Relaxed structures: LuBi3O6

In LuBi3O6, one Lu atom in 4 (site 1 of 2) was replaced by Y or Cd. All runs used one cell of 40 atoms, in which the atoms and the lattice relaxed.

LuBi3O6 (R-3), relaxed in PBEsol:
{"group": "R-3", "cell": {"a": 10.119, "c": 11.072}, "sites": [["Bi", "18f", 0.0443, 0.7831, 0.2059], ["Lu", "3a", 0, 0, 0], ["Lu", "3b", 0, 0, 0.5], ["O", "18f", 0.025, 0.8457, 0.8725], ["O", "18f", 0.0403, 0.8375, 0.3948]]}

LuBi3O6 (R-3), relaxed in HSE12:
{"group": "R-3", "cell": {"a": 10.406, "c": 10.963}, "sites": [["Bi", "18f", 0.0519, 0.7984, 0.2077], ["Lu", "3a", 0, 0, 0], ["Lu", "3b", 0, 0, 0.5], ["O", "18f", 0.0192, 0.8493, 0.866], ["O", "18f", 0.059, 0.8563, 0.3912]]}

Y substituting for Lu (site 1 of 2) in LuBi3O6 (R-3), 1 in 4, relaxed in PBEsol:
{"group": "R-3", "cell": {"a": 10.112, "c": 22.276}, "sites": [["Bi", "18f", 0.0436, 0.7823, 0.896], ["Bi", "18f", 0.0444, 0.7833, 0.3968], ["Lu", "3b", 0, 0, 0.5], ["Lu", "6c", 0, 0, 0.2504], ["O", "18f", 0.0253, 0.8445, 0.0654], ["O", "18f", 0.0254, 0.8461, 0.5636], ["O", "18f", 0.0392, 0.8367, 0.3027], ["O", "18f", 0.0393, 0.837, 0.8023], ["Y", "3a", 0, 0, 0]]}

Y substituting for Lu (site 1 of 2) in LuBi3O6 (R-3), 1 in 4, relaxed in r2SCAN:
{"group": "R-3", "cell": {"a": 10.317, "c": 22.078}, "sites": [["Bi", "18f", 0.0474, 0.7923, 0.3967], ["Bi", "18f", 0.0492, 0.7914, 0.8961], ["Lu", "3b", 0, 0, 0.5], ["Lu", "6c", 0, 0, 0.2506], ["O", "18f", 0.0206, 0.8445, 0.0668], ["O", "18f", 0.0235, 0.8497, 0.5658], ["O", "18f", 0.048, 0.8474, 0.3043], ["O", "18f", 0.0526, 0.8514, 0.8039], ["Y", "3a", 0, 0, 0]]}

Y substituting for Lu (site 1 of 2) in LuBi3O6 (R-3), 1 in 4, relaxed in HSE06:
{"group": "R-3", "cell": {"a": 10.415, "c": 22.101}, "sites": [["Bi", "18f", 0.0489, 0.7981, 0.3959], ["Bi", "18f", 0.0545, 0.797, 0.8955], ["Lu", "3b", 0, 0, 0.5], ["Lu", "6c", 0, 0, 0.2507], ["O", "18f", 0.0151, 0.843, 0.0668], ["O", "18f", 0.0214, 0.8518, 0.5673], ["O", "18f", 0.0529, 0.8518, 0.3046], ["O", "18f", 0.0629, 0.8597, 0.8039], ["Y", "3a", 0, 0, 0]]}

Y substituting for Lu (site 1 of 2) in LuBi3O6 (R-3), 1 in 4, relaxed in HSE12:
{"group": "R-3", "cell": {"a": 10.423, "c": 22.021}, "sites": [["Bi", "18f", 0.0499, 0.7991, 0.3959], ["Bi", "18f", 0.0545, 0.7978, 0.8954], ["Lu", "3b", 0, 0, 0.5], ["Lu", "6c", 0, 0, 0.2507], ["O", "18f", 0.0148, 0.8438, 0.0672], ["O", "18f", 0.0206, 0.8519, 0.5676], ["O", "18f", 0.0553, 0.8539, 0.3047], ["O", "18f", 0.0643, 0.8609, 0.804], ["Y", "3a", 0, 0, 0]]}

Cd substituting for Lu (site 1 of 2) in LuBi3O6 (R-3), 1 in 4, spin-polarized, relaxed in PBEsol:
{"group": "R-3", "cell": {"a": 10.129, "c": 22.259}, "sites": [["Bi", "18f", 0.0308, 0.7818, 0.896], ["Bi", "18f", 0.0543, 0.7844, 0.3984], ["Cd", "3a", 0, 0, 0], ["Lu", "3b", 0, 0, 0.5], ["Lu", "6c", 0, 0, 0.249], ["O", "18f", 0.0126, 0.8207, 0.8035], ["O", "18f", 0.017, 0.8376, 0.5613], ["O", "18f", 0.0302, 0.8485, 0.0699], ["O", "18f", 0.0568, 0.8524, 0.3032]]}

Cd substituting for Lu (site 1 of 2) in LuBi3O6 (R-3), 1 in 4, spin-polarized, relaxed in r2SCAN:
{"group": "R-3", "cell": {"a": 10.279, "c": 22.22}, "sites": [["Bi", "18f", 0.025, 0.7832, 0.8956], ["Bi", "18f", 0.0602, 0.6065, 0.0655], ["Cd", "3a", 0, 0, 0], ["Lu", "3b", 0, 0, 0.5], ["Lu", "6c", 0, 0, 0.249], ["O", "18f", 0.0028, 0.8189, 0.8047], ["O", "18f", 0.0086, 0.831, 0.56], ["O", "18f", 0.029, 0.8516, 0.0716], ["O", "18f", 0.0693, 0.8665, 0.3049]]}
